Relaxed structures: WMoNi2

In WMoNi2, one W atom in 8 was replaced by Nb or Ta. All runs used one cell of 32 atoms, in which the atoms and the lattice relaxed.

WMoNi2 (P4/mmm), relaxed in r2SCAN:
{"group": "P4/mmm", "cell": {"a": 3.725, "c": 3.745}, "sites": [["Mo", "1c", 0.5, 0.5, 0], ["Ni", "2e", 0, 0.5, 0.5], ["W", "1a", 0, 0, 0]]}

WMoNi2 (P4/mmm), relaxed in PBEsol:
{"group": "P4/mmm", "cell": {"a": 3.708, "c": 3.735}, "sites": [["Mo", "1c", 0.5, 0.5, 0], ["Ni", "2e", 0, 0.5, 0.5], ["W", "1a", 0, 0, 0]]}

WMoNi2 (P4/mmm), relaxed in r2SCAN+rVV10+SOC:
{"group": "P4/mmm", "cell": {"a": 3.717, "c": 3.729}, "sites": [["Mo", "1c", 0.5, 0.5, 0], ["Ni", "2e", 0, 0.5, 0.5], ["W", "1a", 0, 0, 0]]}

WMoNi2 (P4/mmm), relaxed in HSE06:
{"group": "P4/mmm", "cell": {"a": 3.713, "c": 3.732}, "sites": [["Mo", "1c", 0.5, 0.5, 0], ["Ni", "2e", 0, 0.5, 0.5], ["W", "1a", 0, 0, 0]]}

Nb substituting for W in WMoNi2 (P4/mmm), 1 in 8, relaxed in r2SCAN:
{"group": "I4/mmm", "cell": {"a": 10.559, "c": 7.488}, "sites": [["Mo", "8i", 0, 0.2524, 0], ["Mo", "8j", 0, 0.25, 0.5], ["Nb", "2a", 0, 0, 0], ["Ni", "16k", 0.1248, 0.3752, 0.25], ["Ni", "16m", 0.1267, 0.1267, 0.2524], ["W", "2b", 0, 0, 0.5], ["W", "4c", 0, 0.5, 0], ["W", "8h", 0.2488, 0.2488, 0]]}

Nb substituting for W in WMoNi2 (P4/mmm), 1 in 8, relaxed in PBEsol:
{"group": "I4/mmm", "cell": {"a": 10.518, "c": 7.454}, "sites": [["Mo", "8i", 0, 0.2522, 0], ["Mo", "8j", 0, 0.25, 0.5], ["Nb", "2a", 0, 0, 0], ["Ni", "16k", 0.1248, 0.3752, 0.25], ["Ni", "16m", 0.1266, 0.1266, 0.2523], ["W", "2b", 0, 0, 0.5], ["W", "4c", 0, 0.5, 0], ["W", "8h", 0.2488, 0.2488, 0]]}

Nb substituting for W in WMoNi2 (P4/mmm), 1 in 8, relaxed in r2SCAN+rVV10+SOC:
{"group": "I4/mmm", "cell": {"a": 10.537, "c": 7.458}, "sites": [["Mo", "8i", 0, 0.2523, 0], ["Mo", "8j", 0, 0.2501, 0.5], ["Nb", "2a", 0, 0, 0], ["Ni", "16k", 0.1248, 0.3752, 0.25], ["Ni", "16m", 0.1267, 0.1267, 0.2523], ["W", "2b", 0, 0, 0.5], ["W", "4c", 0, 0.5, 0], ["W", "8h", 0.2488, 0.2488, 0]]}

Nb substituting for W in WMoNi2 (P4/mmm), 1 in 8, relaxed in HSE06:
{"group": "I4/mmm", "cell": {"a": 10.521, "c": 7.467}, "sites": [["Mo", "8i", 0, 0.2526, 0], ["Mo", "8j", 0, 0.2499, 0.5], ["Nb", "2a", 0, 0, 0], ["Ni", "16k", 0.1249, 0.3751, 0.25], ["Ni", "16m", 0.1265, 0.1265, 0.252], ["W", "2b", 0, 0, 0.5], ["W", "4c", 0, 0.5, 0], ["W", "8h", 0.2489, 0.2489, 0]]}

Ta substituting for W in WMoNi2 (P4/mmm), 1 in 8, relaxed in r2SCAN:
{"group": "I4/mmm", "cell": {"a": 10.56, "c": 7.487}, "sites": [["Mo", "8i", 0, 0.253, 0], ["Mo", "8j", 0, 0.2498, 0.5], ["Ni", "16k", 0.125, 0.375, 0.25], ["Ni", "16m", 0.1263, 0.1263, 0.2513], ["Ta", "2a", 0, 0, 0], ["W", "2b", 0, 0, 0.5], ["W", "4c", 0, 0.5, 0], ["W", "8h", 0.2491, 0.2491, 0]]}

Ta substituting for W in WMoNi2 (P4/mmm), 1 in 8, relaxed in PBEsol:
{"group": "I4/mmm", "cell": {"a": 10.521, "c": 7.451}, "sites": [["Mo", "8i", 0, 0.2529, 0], ["Mo", "8j", 0, 0.2498, 0.5], ["Ni", "16k", 0.125, 0.375, 0.25], ["Ni", "16m", 0.1263, 0.1263, 0.2513], ["Ta", "2a", 0, 0, 0], ["W", "2b", 0, 0, 0.5], ["W", "4c", 0, 0.5, 0], ["W", "8h", 0.2491, 0.2491, 0]]}

Ta substituting for W in WMoNi2 (P4/mmm), 1 in 8, relaxed in r2SCAN+rVV10+SOC:
{"group": "I4/mmm", "cell": {"a": 10.537, "c": 7.456}, "sites": [["Mo", "8i", 0, 0.2529, 0], ["Mo", "8j", 0, 0.2498, 0.5], ["Ni", "16k", 0.125, 0.375, 0.25], ["Ni", "16m", 0.1263, 0.1263, 0.2513], ["Ta", "2a", 0, 0, 0], ["W", "2b", 0, 0, 0.5], ["W", "4c", 0, 0.5, 0], ["W", "8h", 0.2491, 0.2491, 0]]}

Ta substituting for W in WMoNi2 (P4/mmm), 1 in 8, relaxed in HSE06:
{"group": "I4/mmm", "cell": {"a": 10.527, "c": 7.462}, "sites": [["Mo", "8i", 0, 0.2534, 0], ["Mo", "8j", 0, 0.2498, 0.5], ["Ni", "16k", 0.1252, 0.3748, 0.25], ["Ni", "16m", 0.1262, 0.1262, 0.2512], ["Ta", "2a", 0, 0, 0], ["W", "2b", 0, 0, 0.5], ["W", "4c", 0, 0.5, 0], ["W", "8h", 0.2492, 0.2492, 0]]}
